Relaxed structures: TlAlBr4

In TlAlBr4, a fraction x of the Tl atoms was replaced by In. Every composition used one cell of 12 atoms with 2 of these sites, and the atoms and the lattice relaxed.

TlAlBr4 (P-1), relaxed in rev-vdW-DF2 (VASP):
{"group": "P-1", "cell": {"a": 3.805, "b": 6.412, "c": 8.222, "alpha": 69.63, "beta": 90.0, "gamma": 72.75}, "sites": [["Al", "1a", 0, 0, 0], ["Br", "2i", 0.1403, 0.719, 0.3022], ["Br", "2i", 0.381, 0.2382, 0.0709], ["Tl", "1f", 0.5, 0, 0.5]]}

InAlBr4 (P-1), relaxed in rev-vdW-DF2 (VASP):
{"group": "P-1", "cell": {"a": 3.781, "b": 6.422, "c": 8.195, "alpha": 110.14, "beta": 90.0, "gamma": 107.11}, "sites": [["Al", "1a", 0, 0, 0], ["Br", "2i", 0.1402, 0.2806, 0.3018], ["Br", "2i", 0.3815, 0.7628, 0.0732], ["In", "1f", 0.5, 0, 0.5]]}
